Relaxed structures: BaMg9Al3

One point defect at a time was put into BaMg9Al3: Al vacancy (next to 10 Mg); Al vacancy (next to 2 Al and 8 Mg); Mg interstitial. The perfect cell has 26 atoms. Its lattice was held, and the atoms relaxed.

BaMg9Al3 (P-1), relaxed in r2SCAN:
{"group": "P-1", "cell": {"a": 5.822, "b": 7.716, "c": 7.766, "alpha": 82.05, "beta": 67.99, "gamma": 68.35}, "sites": [["Al", "1b", 0, 0, 0.5], ["Al", "1c", 0, 0.5, 0], ["Al", "1f", 0.5, 0, 0.5], ["Ba", "1a", 0, 0, 0], ["Mg", "1e", 0.5, 0.5, 0], ["Mg", "2i", 0.008, 0.35, 0.6425], ["Mg", "2i", 0.276, 0.2175, 0.2245], ["Mg", "2i", 0.3483, 0.6502, 0.6428], ["Mg", "2i", 0.4994, 0.783, 0.224]]}

BaMg9Al3 (P-1), relaxed in PBEsol:
{"group": "P-1", "cell": {"a": 5.819, "b": 7.676, "c": 7.726, "alpha": 81.97, "beta": 67.88, "gamma": 68.22}, "sites": [["Al", "1b", 0, 0, 0.5], ["Al", "1c", 0, 0.5, 0], ["Al", "1f", 0.5, 0, 0.5], ["Ba", "1a", 0, 0, 0], ["Mg", "1e", 0.5, 0.5, 0], ["Mg", "2i", 0.0078, 0.3491, 0.6437], ["Mg", "2i", 0.2774, 0.2165, 0.2228], ["Mg", "2i", 0.3469, 0.6511, 0.644], ["Mg", "2i", 0.4999, 0.784, 0.2222]]}

A neutral Al vacancy (next to 10 Mg) in BaMg9Al3 (P-1), 26-atom cell, relaxed in r2SCAN:
25
Lattice="-2.9108 7.1998 0.0298 -2.9022 0 7.202 8.7411 0 7.0827" pbc="T T T"
Mg -0.033 2.622 2.468
Mg -1.369 0.014 3.551
Mg 1.377 7.185 3.621
Mg 2.929 2.59 4.682
Mg 0.041 4.578 4.704
Mg 5.828 1.608 5.541
Mg 0.06 1.59 5.604
Mg -2.838 5.597 5.593
Mg 2.911 5.592 5.598
Al 4.375 3.6 7.127
Al -1.447 3.6 7.187
Al 1.472 3.555 7.197
Ba 0.014 7.187 7.272
Mg 5.839 1.607 8.657
Mg 2.922 5.592 8.714
Mg -0.055 1.603 8.781
Mg -2.954 5.61 8.77
Mg 5.821 4.61 9.573
Mg 2.944 2.559 9.673
Mg 0.021 4.628 9.715
Al 4.379 0 10.713
Mg 5.826 2.572 11.742
Mg 2.904 4.641 11.784
Ba 5.833 0.013 14.185
Al 4.375 3.645 14.26

A neutral Al vacancy (next to 10 Mg) in BaMg9Al3 (P-1), 26-atom cell, relaxed in PBEsol:
25
Lattice="-2.9095 7.1572 0.029 -2.8995 0 7.1569 8.7387 0 7.0407" pbc="T T T"
Mg -0.021 2.592 2.45
Mg -1.358 0.015 3.52
Mg 1.368 7.142 3.608
Mg -2.91 2.552 4.636
Mg 2.918 2.556 4.657
Mg 0.031 4.565 4.678
Mg 5.829 1.589 5.514
Mg 0.07 1.564 5.572
Mg -2.822 5.585 5.561
Mg 2.911 5.566 5.571
Al -1.445 3.579 7.142
Al 4.374 3.579 7.084
Al 1.469 3.53 7.157
Ba 0.021 7.145 7.234
Mg 5.838 1.591 8.598
Mg -0.067 1.572 8.724
Mg -2.96 5.593 8.713
Mg 2.92 5.568 8.654
Mg 5.831 4.601 9.512
Mg 2.939 2.534 9.611
Mg 0.02 4.605 9.649
Al 4.379 0 10.648
Mg 2.91 4.623 11.715
Ba 5.828 0.012 14.091
Al 4.381 3.627 14.169

A neutral Al vacancy (next to 2 Al and 8 Mg) in BaMg9Al3 (P-1), 26-atom cell, relaxed in r2SCAN:
25
Lattice="-2.9108 7.1998 0.0298 -2.9022 0 7.202 8.7411 0 7.0827" pbc="T T T"
Mg 0.033 2.581 2.509
Mg -2.859 4.673 2.524
Al 1.46 0 3.571
Mg 1.461 7.178 3.632
Mg 2.868 2.527 4.648
Mg -0.025 4.619 4.663
Mg 0.027 1.607 5.61
Mg 5.821 1.67 5.556
Mg 2.986 5.505 5.612
Mg -2.894 5.604 5.631
Ba -2.894 0.086 7.181
Al -4.342 3.624 7.198
Al -1.447 3.6 7.187
Al 1.448 3.576 7.176
Ba 0 7.113 7.193
Mg 5.764 1.695 8.643
Mg 0.001 1.595 8.743
Mg 2.929 5.53 8.699
Mg -2.921 5.593 8.764
Mg 2.887 2.543 9.68
Mg 0.033 4.611 9.72
Mg 7.289 0.021 10.623
Al 4.379 0 10.713
Mg 5.815 2.589 11.737
Mg 2.961 4.657 11.777

A neutral Al vacancy (next to 2 Al and 8 Mg) in BaMg9Al3 (P-1), 26-atom cell, relaxed in PBEsol:
25
Lattice="-2.9095 7.1572 0.029 -2.8995 0 7.1569 8.7387 0 7.0407" pbc="T T T"
Mg 0.034 2.56 2.488
Mg -2.872 4.648 2.48
Al 1.46 0 3.549
Mg 1.462 7.133 3.612
Mg 2.882 2.509 4.648
Mg -0.024 4.597 4.64
Mg 5.814 1.649 5.534
Mg 0.029 1.586 5.582
Mg 3.001 5.483 5.595
Mg -2.893 5.58 5.598
Ba -2.886 0.095 7.135
Al -1.445 3.579 7.142
Al 1.452 3.554 7.133
Ba -0.003 7.062 7.149
Al -4.342 3.603 7.151
Mg 5.747 1.674 8.574
Mg 2.935 5.509 8.635
Mg 0.004 1.577 8.686
Mg -2.919 5.572 8.703
Mg 2.901 2.527 9.602
Mg 0.042 4.587 9.659
Al 4.379 0 10.648
Mg 7.286 0.024 10.557
Mg 5.807 2.57 11.666
Mg 2.949 4.63 11.724

A neutral Mg interstitial in BaMg9Al3 (P-1), 26-atom cell, relaxed in r2SCAN:
27
Lattice="-2.9108 7.1998 0.0298 -2.9022 0 7.202 8.7411 0 7.0827" pbc="T T T"
Al -1.453 3.7 0.074
Mg -2.641 4.722 2.532
Mg -0.056 2.628 2.584
Al 1.401 0.097 3.647
Mg 4.275 0.095 3.676
Mg -4.397 7.195 3.73
Mg -2.536 2.547 4.74
Mg 2.598 2.638 4.73
Mg -0.016 4.711 4.759
Mg 5.677 1.898 5.623
Mg -0.003 1.631 5.762
Mg -2.72 5.779 5.826
Mg 2.565 5.963 6.032
Ba 8.631 0.022 7.095
Ba 2.81 0.177 7.32
Al -1.517 3.65 7.268
Al 1.305 3.694 7.304
Al 4.175 3.761 7.28
Mg 5.716 1.727 8.737
Mg -0.147 1.674 8.834
Mg -2.963 5.732 8.815
Mg 2.715 5.631 8.996
Mg 2.631 2.649 9.729
Mg -0.329 4.678 9.697
Al 4.256 0.323 10.843
Mg 4.146 4.28 11.545
Mg 1.626 4.797 11.77

A neutral Mg interstitial in BaMg9Al3 (P-1), 26-atom cell, relaxed in PBEsol:
27
Lattice="-2.9095 7.1572 0.029 -2.8995 0 7.1569 8.7387 0 7.0407" pbc="T T T"
Al -1.453 3.677 0.057
Mg -2.621 4.699 2.498
Mg -0.056 2.603 2.559
Al 1.401 0.095 3.624
Mg 4.265 0.099 3.655
Mg -4.389 7.145 3.699
Mg -2.524 2.515 4.718
Mg 2.602 2.619 4.712
Mg -0.016 4.693 4.736
Mg 5.666 1.881 5.598
Mg 0.004 1.607 5.734
Mg -2.724 5.749 5.789
Mg 2.567 5.964 6.014
Ba 8.629 0.024 7.053
Al -1.516 3.629 7.225
Ba 2.802 0.177 7.274
Al 1.304 3.678 7.254
Al 4.175 3.742 7.266
Mg 5.715 1.69 8.671
Mg -2.953 5.711 8.748
Mg -0.153 1.653 8.769
Mg 2.695 5.613 8.943
Mg -0.312 4.67 9.642
Mg 2.609 2.619 9.655
Al 4.249 0.325 10.784
Mg 4.156 4.233 11.435
Mg 1.646 4.777 11.737
